Relaxed structures: CaPbTl2Se2Br2

In CaPbTl2Se2Br2, every Br atom was replaced by Cl or I. Each began in the structure of CaPbTl2Se2Br2, and the atoms and the lattice relaxed within its symmetry.

CaPbTl2Se2Cl2 (R3m), relaxed in rev-vdW-DF2 (VASP):
{"group": "R3m", "cell": {"a": 4.249, "c": 46.714}, "sites": [["Ca", "3a", 0, 0, 0.5941], ["Cl", "3a", 0, 0, 0.3905], ["Cl", "3a", 0, 0, 0.895], ["Pb", "3a", 0, 0, 0.0941], ["Se", "3a", 0, 0, 0.2937], ["Se", "3a", 0, 0, 0.7979], ["Tl", "3a", 0, 0, 0.002], ["Tl", "3a", 0, 0, 0.5054]]}

CaPbTl2Se2I2 (R3m), relaxed in rev-vdW-DF2 (VASP):
{"group": "R3m", "cell": {"a": 4.391, "c": 49.539}, "sites": [["Ca", "3a", 0, 0, 0.5989], ["I", "3a", 0, 0, 0.3882], ["I", "3a", 0, 0, 0.8917], ["Pb", "3a", 0, 0, 0.0986], ["Se", "3a", 0, 0, 0.2942], ["Se", "3a", 0, 0, 0.7981], ["Tl", "3a", 0, 0, 0.0002], ["Tl", "3a", 0, 0, 0.5029]]}

CaPbTl2Se2I2 (R3m), held on the lattice of CaPbTl2Se2Br2, relaxed in r2SCAN+rVV10 (VASP):
{"group": "R3m", "cell": {"a": 4.287, "c": 47.838}, "sites": [["Ca", "3a", 0, 0, 0.4015], ["I", "3a", 0, 0, 0.1095], ["I", "3a", 0, 0, 0.613], ["Pb", "3a", 0, 0, 0.9015], ["Se", "3a", 0, 0, 0.2014], ["Se", "3a", 0, 0, 0.7053], ["Tl", "3a", 0, 0, 0.4962], ["Tl", "3a", 0, 0, 0.9989]]}

CaPbTl2Se2I2 (R3m), held on the lattice of CaPbTl2Se2Br2, relaxed in rev-vdW-DF2 (VASP):
{"group": "R3m", "cell": {"a": 4.303, "c": 47.916}, "sites": [["Ca", "3a", 0, 0, 0.5986], ["I", "3a", 0, 0, 0.3869], ["I", "3a", 0, 0, 0.8907], ["Pb", "3a", 0, 0, 0.0984], ["Se", "3a", 0, 0, 0.2944], ["Se", "3a", 0, 0, 0.7988], ["Tl", "3a", 0, 0, 0.001], ["Tl", "3a", 0, 0, 0.5041]]}
